Relaxed structures: BaSi2

In BaSi2, one Si atom in 32 was replaced by Li or Cu. All runs used one cell of 48 atoms, in which the atoms and the lattice relaxed.

BaSi2 (P4332), relaxed in r2SCAN+SOC (our DFT code):
{"group": "P4_332", "cell": {"a": 6.736}, "sites": [["Ba", "4b", 0.125, 0.875, 0.375], ["Si", "8c", 0.0819, 0.4181, 0.5819]]}

Li substituting for Si in BaSi2 (P4332), 1 in 32, relaxed in r2SCAN (our DFT code):
{"group": "R3", "cell": {"a": 19.156, "c": 11.614}, "sites": [["Ba", "3a", 0, 0, 0.88], ["Ba", "9b", 0.0013, 0.5019, 0.8748], ["Ba", "9b", 0.0018, 0.6239, 0.3725], ["Ba", "9b", 0.0408, 0.2067, 0.7069], ["Ba", "9b", 0.1278, 0.0002, 0.3775], ["Ba", "9b", 0.1663, 0.4579, 0.707], ["Li", "3a", 0, 0, 0.6023], ["Si", "3a", 0, 0, 0.174], ["Si", "9b", 0.001, 0.5005, 0.5816], ["Si", "9b", 0.0266, 0.3049, 0.4742], ["Si", "9b", 0.0276, 0.8018, 0.4695], ["Si", "9b", 0.0276, 0.8888, 0.1406], ["Si", "9b", 0.0552, 0.8619, 0.9437], ["Si", "9b", 0.0563, 0.3623, 0.9451], ["Si", "9b", 0.1382, 0.6956, 0.9435], ["Si", "9b", 0.144, 0.1176, 0.6081], ["Si", "9b", 0.1662, 0.3335, 0.4999], ["Si", "9b", 0.1946, 0.1382, 0.8029]]}

Li substituting for Si in BaSi2 (P4332), 1 in 32, relaxed in PBEsol (our DFT code):
{"group": "R3", "cell": {"a": 18.926, "c": 11.486}, "sites": [["Ba", "3a", 0, 0, 0.8822], ["Ba", "9b", 0.0013, 0.5021, 0.8747], ["Ba", "9b", 0.0022, 0.624, 0.3724], ["Ba", "9b", 0.0408, 0.2066, 0.7067], ["Ba", "9b", 0.1276, 0.0004, 0.3774], ["Ba", "9b", 0.1663, 0.458, 0.7069], ["Li", "3a", 0, 0, 0.6025], ["Si", "3a", 0, 0, 0.1755], ["Si", "9b", 0.0011, 0.5004, 0.5803], ["Si", "9b", 0.0262, 0.304, 0.4746], ["Si", "9b", 0.0272, 0.8009, 0.4698], ["Si", "9b", 0.0287, 0.8896, 0.1409], ["Si", "9b", 0.0556, 0.8626, 0.9433], ["Si", "9b", 0.0569, 0.3634, 0.9446], ["Si", "9b", 0.1373, 0.6951, 0.9426], ["Si", "9b", 0.1437, 0.1165, 0.6075], ["Si", "9b", 0.1661, 0.3336, 0.5014], ["Si", "9b", 0.1938, 0.1372, 0.8035]]}

Li substituting for Si in BaSi2 (P4332), 1 in 32, relaxed in N12 (VASP):
{"group": "R3", "cell": {"a": 18.634, "c": 11.303}, "sites": [["Ba", "3a", 0, 0, 0.877], ["Ba", "9b", 0.0011, 0.502, 0.8748], ["Ba", "9b", 0.0023, 0.624, 0.3723], ["Ba", "9b", 0.0407, 0.2073, 0.7072], ["Ba", "9b", 0.1274, 0.0001, 0.3773], ["Ba", "9b", 0.1667, 0.4585, 0.7071], ["Li", "3a", 0, 0, 0.6013], ["Si", "3a", 0, 0, 0.1721], ["Si", "9b", 0, 0.499, 0.1665], ["Si", "9b", 0.0009, 0.5004, 0.5822], ["Si", "9b", 0.0265, 0.3051, 0.474], ["Si", "9b", 0.0276, 0.889, 0.1401], ["Si", "9b", 0.028, 0.8023, 0.4693], ["Si", "9b", 0.0549, 0.8611, 0.9441], ["Si", "9b", 0.0564, 0.3622, 0.9452], ["Si", "9b", 0.1386, 0.6956, 0.9433], ["Si", "9b", 0.1437, 0.1175, 0.6093], ["Si", "9b", 0.1945, 0.723, 0.4705]]}

Cu substituting for Si in BaSi2 (P4332), 1 in 32, relaxed in r2SCAN (our DFT code):
{"group": "R3", "cell": {"a": 19.078, "c": 11.614}, "sites": [["Ba", "3a", 0, 0, 0.8749], ["Ba", "9b", 0.0006, 0.1263, 0.3778], ["Ba", "9b", 0.0009, 0.6245, 0.3738], ["Ba", "9b", 0.0417, 0.2067, 0.7063], ["Ba", "9b", 0.1657, 0.8323, 0.2082], ["Ba", "9b", 0.1667, 0.4584, 0.7072], ["Cu", "3a", 0, 0, 0.6044], ["Si", "3a", 0, 0, 0.1723], ["Si", "9b", 0.0007, 0.5004, 0.5815], ["Si", "9b", 0.0271, 0.8041, 0.4718], ["Si", "9b", 0.0271, 0.3052, 0.4738], ["Si", "9b", 0.0282, 0.8891, 0.14], ["Si", "9b", 0.0554, 0.8621, 0.9433], ["Si", "9b", 0.0563, 0.3623, 0.945], ["Si", "9b", 0.1375, 0.1111, 0.6085], ["Si", "9b", 0.1384, 0.6949, 0.9441], ["Si", "9b", 0.1668, 0.3338, 0.4995], ["Si", "9b", 0.194, 0.1379, 0.802]]}

Cu substituting for Si in BaSi2 (P4332), 1 in 32, relaxed in PBEsol (our DFT code):
{"group": "R3", "cell": {"a": 18.85, "c": 11.484}, "sites": [["Ba", "3a", 0, 0, 0.8768], ["Ba", "9b", 0.0005, 0.126, 0.3776], ["Ba", "9b", 0.0009, 0.6245, 0.3739], ["Ba", "9b", 0.042, 0.2067, 0.706], ["Ba", "9b", 0.1657, 0.8322, 0.2083], ["Ba", "9b", 0.1667, 0.4584, 0.7069], ["Cu", "3a", 0, 0, 0.6044], ["Si", "3a", 0, 0, 0.1735], ["Si", "9b", 0.0006, 0.5004, 0.5802], ["Si", "9b", 0.0266, 0.8033, 0.4724], ["Si", "9b", 0.0267, 0.3043, 0.4742], ["Si", "9b", 0.0293, 0.8898, 0.1402], ["Si", "9b", 0.0558, 0.8629, 0.9427], ["Si", "9b", 0.0569, 0.3635, 0.9446], ["Si", "9b", 0.1373, 0.1099, 0.6079], ["Si", "9b", 0.1375, 0.6944, 0.9435], ["Si", "9b", 0.1668, 0.3339, 0.5009], ["Si", "9b", 0.1933, 0.137, 0.8023]]}

Cu substituting for Si in BaSi2 (P4332), 1 in 32, relaxed in N12 (VASP):
{"group": "R3", "cell": {"a": 18.566, "c": 11.306}, "sites": [["Ba", "3a", 0, 0, 0.8776], ["Ba", "9b", 0.0001, 0.501, 0.8748], ["Ba", "9b", 0.0007, 0.1264, 0.3779], ["Ba", "9b", 0.0013, 0.6244, 0.3736], ["Ba", "9b", 0.042, 0.2067, 0.7059], ["Ba", "9b", 0.1668, 0.4584, 0.7069], ["Cu", "3a", 0, 0, 0.6046], ["Si", "3a", 0, 0, 0.1717], ["Si", "9b", 0.0006, 0.5003, 0.5821], ["Si", "9b", 0.0273, 0.3057, 0.4735], ["Si", "9b", 0.0275, 0.8038, 0.4712], ["Si", "9b", 0.0281, 0.8892, 0.1397], ["Si", "9b", 0.0551, 0.8614, 0.9436], ["Si", "9b", 0.0564, 0.3624, 0.945], ["Si", "9b", 0.139, 0.6952, 0.944], ["Si", "9b", 0.139, 0.1123, 0.6088], ["Si", "9b", 0.1666, 0.3338, 0.4991], ["Si", "9b", 0.1941, 0.1383, 0.8025]]}

Cu substituting for Si in BaSi2 (P4332), 1 in 32, relaxed in r2SCAN+SOC (our DFT code):
{"group": "R3", "cell": {"a": 19.077, "c": 11.613}, "sites": [["Ba", "3a", 0, 0, 0.8748], ["Ba", "9b", 0.0005, 0.1263, 0.3778], ["Ba", "9b", 0.0009, 0.6245, 0.3738], ["Ba", "9b", 0.0417, 0.2067, 0.7063], ["Ba", "9b", 0.1657, 0.8324, 0.2083], ["Ba", "9b", 0.1668, 0.4584, 0.7072], ["Cu", "3a", 0, 0, 0.6044], ["Si", "3a", 0, 0, 0.1722], ["Si", "9b", 0.0007, 0.5004, 0.5815], ["Si", "9b", 0.027, 0.8041, 0.4718], ["Si", "9b", 0.0271, 0.3052, 0.4737], ["Si", "9b", 0.0282, 0.8891, 0.14], ["Si", "9b", 0.0554, 0.8621, 0.9433], ["Si", "9b", 0.0563, 0.3623, 0.945], ["Si", "9b", 0.1375, 0.111, 0.6085], ["Si", "9b", 0.1384, 0.6949, 0.9441], ["Si", "9b", 0.1668, 0.3338, 0.4995], ["Si", "9b", 0.194, 0.1379, 0.802]]}
